Monoclinic PbCr3SnO9 from first principles

The starting structure is that of V3Pb2O9 (Cc), with V replaced by Cr, and the Pb on one of its sites replaced by Sn.

Method
VASP relaxed the atoms and the lattice in PBE+U, with PBE PAW potentials (O, Cr_pv, Sn_d, Pb_d), a 520 eV cutoff, Gaussian smearing of 0.05 eV, U = 3.7 eV on Cr d and 4×4×4 k-points along the computed cell's own vectors. r2SCAN was run once at that geometry, with no U, from the same starting spins. Its potential for Cr has the 3p shell in the core. The spins are collinear and spin–orbit coupling is left out, so no moment has an orbital part. An atom's moment is the part within a sphere round it, so the atoms' moments needn't add up to the cell's. In a test, such moments on V to Ni lay typically 0.2 to 0.4 μB from measured ordered moments. In a test, a search of spin orders like the one below ended with antiparallel spins for three in four known antiferromagnets, and with parallel ones for seven in eight ferromagnets.

Computing times, on virtual CPUs of a shared Intel Xeon server
Method | k-points | Work | Runs | Total CPU time
PBE+U (VASP) | 4×4×4 | 1 cell of 28 atoms, relaxed | 12 | 16 h
r2SCAN (VASP) | 4×4×4 | 1 cell of 28 atoms, fixed geometry | 1 | 4.7 h
A total includes any relaxation, mostly from another method's geometry, and further runs for band edges, spin states, other properties or references, whose cells and meshes can differ.

The atoms moved far, or the cell changed much in shape, as it relaxed. So its bonds may not be those of the starting structure. The PBE+U formation energy is against the pure elements, each relaxed by the same method but with no U on Cr. It includes the fitted corrections of Wang et al. (2021) that the Materials Project uses: −0.687 eV for each O and −1.999 eV for each Cr. In a test on known compounds, such values lay typically 0.05 eV per atom from measured enthalpies, and over 0.18 in one case of ten. It doesn't show whether the crystal is stable against other compounds.

Results
Property | Method and value
Net spin moment of the 28-atom cell | PBE+U gives 8.00 μB, r2SCAN gives 8.00 μB
Formation energy | PBE+U gives −1.807 eV/atom
Volume | PBE+U gives 14.90 Å³ per atom

In PBE+U the state given has parallel spins, and a gap at the computed k-points. Its spins started with sizes of 4 μB on Cr. The crystal was first relaxed from a start with parallel spins, and two other patterns of signs were then tried at that geometry. The first state is the one given. The nearest other had antiparallel spins that cancel, and lay 8 meV per atom of Cr above it. So small a difference leaves the true order open. The relaxation kept the symmetry of the atoms and their starting spins. Any distortions of under 0.02 Å were then averaged out.

Structure
The crystal is monoclinic, Cc (No. 9), with a = 7.898 Å, b = 17.808 Å, c = 6.884 Å, β = 120.5°. These and the sites are of the conventional cell, and the computed one has 28 atoms.

Element | Site | Position | Spin moment in PBE+U (μB) | Spin moment in r2SCAN (μB)
O | 4a | 0.1703, 0.2187, 0.9733 | −0.02 | −0.02
O | 4a | 0.3490, 0.7238, 0.0275 | −0.02 | −0.02
O | 4a | 0.0071, 0.2122, 0.5013 | −0.01 | 0.02
O | 4a | 0.1485, 0.4644, 0.4448 | −0.05 | −0.03
O | 4a | 0.1166, 0.1133, 0.2249 | −0.01 | −0.01
O | 4a | 0.3828, 0.3839, 0.2664 | −0.01 | 0.00
O | 4a | 0.1658, 0.6436, 0.2468 | −0.04 | −0.03
O | 4a | 0.3631, 0.0353, 0.0569 | −0.05 | −0.03
O | 4a | 0.3550, 0.1428, 0.7555 | −0.05 | −0.04
Cr | 4a | 0.2587, 0.2489, 0.7498 | 2.93 | 2.86
Cr | 4a | 0.0075, 0.5906, 0.0018 | 1.12 | 1.04
Cr | 4a | 0.0050, 0.1684, 0.9986 | 0.08 | 0.11
Sn | 4a | 0.4879, 0.5963, 0.4991 | 0.00 | 0.00
Pb | 4a | 0.4865, 0.0881, 0.4978 | 0.01 | 0.01